Computed properties of HfZr2NbN4 (Pmm2)

The starting structure is that of HfN (P6_3/mmc), with 1/2 of the Hf replaced by Zr and 1/4 of the Hf replaced by Nb in one ordered arrangement.

How was it computed?
The geometry is from r2SCAN (our DFT code, 500 eV cutoff) under symmetry constraints. Values from PBEsol (our DFT code) follow a separate relaxation.

Computing times, on virtual CPUs of a shared AMD EPYC server
Method | k-points | One run
r2SCAN (our DFT code) | 11×6×7 | 80 s on 1 CPU
PBEsol (our DFT code) | 11×6×7 | 51 s on 1 CPU
OFR2 (VASP) | 11×6×7 | not given
r2SCAN+rVV10 (VASP) | 11×6×7 | not given
HSE06 (our DFT code) | 9×5×6 | 58 s on 4 CPUs
HSE12+SOC (our DFT code) | 9×5×6 | 4 min on 12 CPUs
RPA@r2SCAN (VASP) | n/a | not given
PBEsol+DMFT (w2dynamics) | 12×6×6 | not given
One run is the wall time to compute the 8-atom cell from scratch, at fixed geometry with those k-points, plus any analysis of its bands, orbitals and charges, which differs between methods. The RPA's time for a cell covers about twenty starts of its program, on the primitive cell and several k-meshes, which count as one run. DMFT's k-points and times are for primitive cells, which can have fewer atoms, and one run covers its bands and all the iterations of its loop.

The resistivity is only the part that phonons cause in a perfect, ordered crystal, by the Boltzmann equation with harmonic phonons and no thermal expansion. In tests, half of 74 compounds measured 1.1 to 2 times r2SCAN's value, or 1.2 to 2.1 times PBEsol's, in part from their defects. A quarter measured more, carbides often several times as much, and a few about a third less than was computed. Spin-orbit coupling is left out, and can matter with Hf: in tests with Ta, W, Re, Ir and Pt, leaving it out put the resistivity 4 to 36% low. The mean over directions is the inverse of the mean conductivity, and is near a polycrystal's value.

Where are the atoms?
data_HfZr2NbN4
_symmetry_space_group_name_H-M 'Pmm2'
_symmetry_Int_Tables_number 25
_cell_length_a 3.115
_cell_length_b 5.497
_cell_length_c 5.407
_cell_angle_alpha 90
_cell_angle_beta 90
_cell_angle_gamma 90
loop_
_atom_site_label
_atom_site_fract_x
_atom_site_fract_y
_atom_site_fract_z
N1 0 0.248 0.0016
N2 0.5 0.2486 0.4992
Zr1 0 0 0.6663
Zr2 0 0.5 0.3319
Nb1 0.5 0 0.1679
Hf1 0.5 0.5 0.8323

What does the calculation predict?
Method | Formation energy (eV/atom) | Volume per atom (Å³) | Resistivity from phonons at 300 K (mean over directions), in μΩ cm | Bulk modulus (GPa)
r2SCAN | −1.713 | 11.57 | 33.7 | n/a
PBEsol | −1.711 | 11.33 | 22.8 | 284

It has no band gap in r2SCAN, and the states at the Fermi level are mainly Zr d, Hf d and Nb d. It has none in HSE06 or HSE12+SOC either. Dynamical mean-field theory (PBEsol+DMFT in w2dynamics; U = 3.1 eV and J = 0.48 eV on Nb d; a static U of 6 eV on N p) describes the paramagnet at 600 K. Such results depend on U and J, and some true Mott insulators stay metals. The paramagnet is a Fermi liquid. It has a mass enhancement of 1.0 and no large unscreened d moment.

What is known of its stability?
At 0 K, r2SCAN finds no imaginary vibration in a supercell of 128 atoms. The RPA's numerical error is about 5 meV per atom in a crystal with a clear gap and 15 in one without, or at times three times that, so it doesn't resolve smaller differences. In RPA@r2SCAN (VASP), at the r2SCAN geometry, this crystal's formation energy from the elements is −1.608 eV/atom.